Crystal record: VRe2O8 (P-3m1)

This crystal was derived from WMo2O8 (P-3m1) by replacing W by Cr, then replacing Cr by V, then replacing Mo by Re.

r2SCAN+rVV10: meta-GGA DFT (VASP), gave the structure
rev-vdW-DF2: plane-wave DFT (VASP), relaxed for itself
vdW-DF2: plane-wave DFT (VASP), relaxed for itself

Computing times, on virtual CPUs of a shared AMD EPYC server
Method | k-points | One run
r2SCAN+rVV10 (VASP) | 6×6×5 | not given
rev-vdW-DF2 (VASP) | 6×6×5 | not given
vdW-DF2 (VASP) | 6×6×5 | not given
r2SCAN (VASP) | 6×6×5 | not given
PBEsol+DMFT (w2dynamics) | 8×8×6 | 5.7 min on 8 CPUs
One run is the wall time to compute the 11-atom cell from scratch, at fixed geometry with those k-points, plus any analysis of its bands, orbitals and charges, which differs between methods. DMFT's k-points and times are for primitive cells, which can have fewer atoms, and one run covers its bands and all the iterations of its loop.

Spin-orbit coupling is left out of the properties listed below, though the crystal holds Re. vdW-DF2 is the second nonlocal van der Waals functional, made for molecules. vdW-DF2 typically makes a semiconductor's gap 1.0 eV too narrow. The spins were started parallel, and another order may lie lower.

The crystal is trigonal (P-3m1). Its primitive cell in extended XYZ format, in Å:
11
Lattice="5.7289 0 0 -2.8645 4.9614 0 0 0 5.7827" pbc="T T T"
O 0 3.308 3.431
O 2.864 1.654 2.352
O -1.436 4.137 1.129
O 4.3 0.825 4.654
O 0 1.65 1.129
O 2.864 3.312 4.654
O 1.436 4.137 1.129
O 1.429 0.825 4.654
Re 0 3.308 1.7
Re 2.864 1.654 4.083
V 0 0 0

V has 6 O at 2.00 Å; Re has 4 O at 1.73 to 1.75 Å.

Method | Band gap (eV) | Formation energy (eV/atom) | Spin moment per atom (μB) | Volume per atom (Å³)
r2SCAN+rVV10 | 0.29 | −1.865 | 0.27 | 14.94
rev-vdW-DF2 | 0.00 | n/a | 0.19 | n/a
vdW-DF2 | 0.00 | −2.085 | 0.25 | 16.46

The r2SCAN+rVV10 gap is so narrow that the bands may be crossed or inverted. Dynamical mean-field theory (PBEsol+DMFT in w2dynamics; U = 5.8 eV and J = 0.64 eV on V d; a static U of 8 eV on O p) describes the paramagnet at 600 K. Such results depend on U and J, and a gap is typically 0.6 eV off. The paramagnet is an insulator, whose states are 78% V d just below the gap and 11% just above. It has a gap of about 1.6 eV and unscreened d moments of up to 2.8 μB.